Relaxed structures: GeSi2

In GeSi2, every Si atom was replaced by Sn or Pb. Each began in the structure of GeSi2, and the atoms and the lattice relaxed within its symmetry.

GeSi2 (P3m1), relaxed in r2SCAN (our DFT code):
{"group": "P3m1", "cell": {"a": 3.9, "c": 19.075}, "sites": [["Ge", "1a", 0, 0, 0.3735], ["Ge", "1a", 0, 0, 0.7503], ["Ge", "1b", "1/3", "2/3", 0.419], ["Ge", "1c", "2/3", "1/3", 0.082], ["Si", "1a", 0, 0, 0.2478], ["Si", "1a", 0, 0, 0.8763], ["Si", "1b", "1/3", "2/3", 0.0395], ["Si", "1b", "1/3", "2/3", 0.5447], ["Si", "1b", "1/3", "2/3", 0.9162], ["Si", "1c", "2/3", "1/3", 0.2081], ["Si", "1c", "2/3", "1/3", 0.5845], ["Si", "1c", "2/3", "1/3", 0.7079]]}

GeSi2 (P3m1), relaxed in r2SCAN+SOC (our DFT code):
{"group": "P3m1", "cell": {"a": 3.9, "c": 19.075}, "sites": [["Ge", "1a", 0, 0, 0.3735], ["Ge", "1a", 0, 0, 0.7503], ["Ge", "1b", "1/3", "2/3", 0.419], ["Ge", "1c", "2/3", "1/3", 0.082], ["Si", "1a", 0, 0, 0.2478], ["Si", "1a", 0, 0, 0.8763], ["Si", "1b", "1/3", "2/3", 0.0396], ["Si", "1b", "1/3", "2/3", 0.5447], ["Si", "1b", "1/3", "2/3", 0.9162], ["Si", "1c", "2/3", "1/3", 0.2081], ["Si", "1c", "2/3", "1/3", 0.5845], ["Si", "1c", "2/3", "1/3", 0.7079]]}

GeSi2 (P3m1), relaxed in HISS (our DFT code):
{"group": "P3m1", "cell": {"a": 3.883, "c": 18.997}, "sites": [["Ge", "1a", 0, 0, 0.3736], ["Ge", "1a", 0, 0, 0.7503], ["Ge", "1b", "1/3", "2/3", 0.4189], ["Ge", "1c", "2/3", "1/3", 0.0821], ["Si", "1a", 0, 0, 0.2479], ["Si", "1a", 0, 0, 0.8763], ["Si", "1b", "1/3", "2/3", 0.0396], ["Si", "1b", "1/3", "2/3", 0.5446], ["Si", "1b", "1/3", "2/3", 0.9163], ["Si", "1c", "2/3", "1/3", 0.2081], ["Si", "1c", "2/3", "1/3", 0.5845], ["Si", "1c", "2/3", "1/3", 0.7079]]}

GeSi2 (P3m1), relaxed in LDA (SIESTA):
{"group": "P3m1", "cell": {"a": 3.89, "c": 19.013}, "sites": [["Ge", "1a", 0, 0, 0.3733], ["Ge", "1a", 0, 0, 0.7504], ["Ge", "1b", "1/3", "2/3", 0.4193], ["Ge", "1c", "2/3", "1/3", 0.0819], ["Si", "1a", 0, 0, 0.2475], ["Si", "1a", 0, 0, 0.8765], ["Si", "1b", "1/3", "2/3", 0.0393], ["Si", "1b", "1/3", "2/3", 0.5451], ["Si", "1b", "1/3", "2/3", 0.9161], ["Si", "1c", "2/3", "1/3", 0.2081], ["Si", "1c", "2/3", "1/3", 0.5846], ["Si", "1c", "2/3", "1/3", 0.7078]]}

GeSn2 (P3m1), relaxed in r2SCAN (our DFT code):
{"group": "P3m1", "cell": {"a": 4.447, "c": 21.84}, "sites": [["Ge", "1a", 0, 0, 0.3785], ["Ge", "1a", 0, 0, 0.7487], ["Ge", "1b", "1/3", "2/3", 0.4103], ["Ge", "1c", "2/3", "1/3", 0.0869], ["Sn", "1a", 0, 0, 0.2569], ["Sn", "1a", 0, 0, 0.8701], ["Sn", "1b", "1/3", "2/3", 0.0487], ["Sn", "1b", "1/3", "2/3", 0.532], ["Sn", "1b", "1/3", "2/3", 0.9187], ["Sn", "1c", "2/3", "1/3", 0.2083], ["Sn", "1c", "2/3", "1/3", 0.5805], ["Sn", "1c", "2/3", "1/3", 0.7105]]}

GeSn2 (P3m1), relaxed in PBEsol (our DFT code):
{"group": "P3m1", "cell": {"a": 4.43, "c": 21.783}, "sites": [["Ge", "1a", 0, 0, 0.3793], ["Ge", "1a", 0, 0, 0.7484], ["Ge", "1b", "1/3", "2/3", 0.4097], ["Ge", "1c", "2/3", "1/3", 0.0868], ["Sn", "1a", 0, 0, 0.2576], ["Sn", "1a", 0, 0, 0.8698], ["Sn", "1b", "1/3", "2/3", 0.0488], ["Sn", "1b", "1/3", "2/3", 0.5314], ["Sn", "1b", "1/3", "2/3", 0.919], ["Sn", "1c", "2/3", "1/3", 0.2081], ["Sn", "1c", "2/3", "1/3", 0.5807], ["Sn", "1c", "2/3", "1/3", 0.7104]]}

GeSn2 (P3m1), relaxed in r2SCAN+SOC (our DFT code):
{"group": "P3m1", "cell": {"a": 4.446, "c": 21.834}, "sites": [["Ge", "1a", 0, 0, 0.3786], ["Ge", "1a", 0, 0, 0.7486], ["Ge", "1b", "1/3", "2/3", 0.4102], ["Ge", "1c", "2/3", "1/3", 0.0869], ["Sn", "1a", 0, 0, 0.2569], ["Sn", "1a", 0, 0, 0.8701], ["Sn", "1b", "1/3", "2/3", 0.0487], ["Sn", "1b", "1/3", "2/3", 0.5319], ["Sn", "1b", "1/3", "2/3", 0.9187], ["Sn", "1c", "2/3", "1/3", 0.2083], ["Sn", "1c", "2/3", "1/3", 0.5805], ["Sn", "1c", "2/3", "1/3", 0.7105]]}

GeSn2 (P3m1), relaxed in HISS (our DFT code):
{"group": "P3m1", "cell": {"a": 4.41, "c": 21.67}, "sites": [["Ge", "1a", 0, 0, 0.3782], ["Ge", "1a", 0, 0, 0.7489], ["Ge", "1b", "1/3", "2/3", 0.4107], ["Ge", "1c", "2/3", "1/3", 0.087], ["Sn", "1a", 0, 0, 0.2564], ["Sn", "1a", 0, 0, 0.8705], ["Sn", "1b", "1/3", "2/3", 0.0483], ["Sn", "1b", "1/3", "2/3", 0.5325], ["Sn", "1b", "1/3", "2/3", 0.9185], ["Sn", "1c", "2/3", "1/3", 0.2085], ["Sn", "1c", "2/3", "1/3", 0.5804], ["Sn", "1c", "2/3", "1/3", 0.7102]]}

GePb2 (P3m1), unstable to distortion according to a learned potential, relaxed in PBEsol (our DFT code):
{"group": "P3m1", "cell": {"a": 4.546, "c": 23.214}, "sites": [["Ge", "1a", 0, 0, 0.3827], ["Ge", "1a", 0, 0, 0.7479], ["Ge", "1b", "1/3", "2/3", 0.405], ["Ge", "1c", "2/3", "1/3", 0.0896], ["Pb", "1a", 0, 0, 0.2643], ["Pb", "1a", 0, 0, 0.8651], ["Pb", "1b", "1/3", "2/3", 0.0519], ["Pb", "1b", "1/3", "2/3", 0.5233], ["Pb", "1b", "1/3", "2/3", 0.9226], ["Pb", "1c", "2/3", "1/3", 0.2067], ["Pb", "1c", "2/3", "1/3", 0.5809], ["Pb", "1c", "2/3", "1/3", 0.71]]}

GePb2 (P3m1), unstable to distortion according to a learned potential, relaxed in r2SCAN+SOC (our DFT code):
{"group": "P3m1", "cell": {"a": 4.577, "c": 23.263}, "sites": [["Ge", "1a", 0, 0, 0.3821], ["Ge", "1a", 0, 0, 0.7479], ["Ge", "1b", "1/3", "2/3", 0.4055], ["Ge", "1c", "2/3", "1/3", 0.0892], ["Pb", "1a", 0, 0, 0.2634], ["Pb", "1a", 0, 0, 0.8656], ["Pb", "1b", "1/3", "2/3", 0.0519], ["Pb", "1b", "1/3", "2/3", 0.5242], ["Pb", "1b", "1/3", "2/3", 0.922], ["Pb", "1c", "2/3", "1/3", 0.2068], ["Pb", "1c", "2/3", "1/3", 0.5808], ["Pb", "1c", "2/3", "1/3", 0.7106]]}

GePb2 (P3m1), unstable to distortion according to a learned potential, relaxed in HISS (our DFT code):
{"group": "P3m1", "cell": {"a": 4.546, "c": 22.949}, "sites": [["Ge", "1a", 0, 0, 0.3814], ["Ge", "1a", 0, 0, 0.7482], ["Ge", "1b", "1/3", "2/3", 0.4064], ["Ge", "1c", "2/3", "1/3", 0.089], ["Pb", "1a", 0, 0, 0.2624], ["Pb", "1a", 0, 0, 0.8662], ["Pb", "1b", "1/3", "2/3", 0.0512], ["Pb", "1b", "1/3", "2/3", 0.5255], ["Pb", "1b", "1/3", "2/3", 0.9215], ["Pb", "1c", "2/3", "1/3", 0.2069], ["Pb", "1c", "2/3", "1/3", 0.5809], ["Pb", "1c", "2/3", "1/3", 0.7104]]}

GePb2 (P3m1), unstable to distortion according to a learned potential, relaxed in LDA (SIESTA):
{"group": "P3m1", "cell": {"a": 4.53, "c": 23.084}, "sites": [["Ge", "1a", 0, 0, 0.3824], ["Ge", "1a", 0, 0, 0.7479], ["Ge", "1b", "1/3", "2/3", 0.4053], ["Ge", "1c", "2/3", "1/3", 0.0893], ["Pb", "1a", 0, 0, 0.2637], ["Pb", "1a", 0, 0, 0.8655], ["Pb", "1b", "1/3", "2/3", 0.0515], ["Pb", "1b", "1/3", "2/3", 0.524], ["Pb", "1b", "1/3", "2/3", 0.9224], ["Pb", "1c", "2/3", "1/3", 0.2068], ["Pb", "1c", "2/3", "1/3", 0.581], ["Pb", "1c", "2/3", "1/3", 0.71]]}
